Relaxed structures: TaW2Mo2

In TaW2Mo2, every Mo atom was replaced by Cr, Co or Nb. Each began in the structure of TaW2Mo2, and the atoms and the lattice relaxed within its symmetry.

TaW2Nb2 (I4/mmm), held on the lattice of TaW2Mo2, relaxed in PBE (Quantum ESPRESSO):
{"group": "I4/mmm", "cell": {"a": 3.193, "c": 16.058}, "sites": [["Nb", "4e", 0, 0, 0.1976], ["Ta", "2a", 0, 0, 0], ["W", "4e", 0, 0, 0.3997]]}
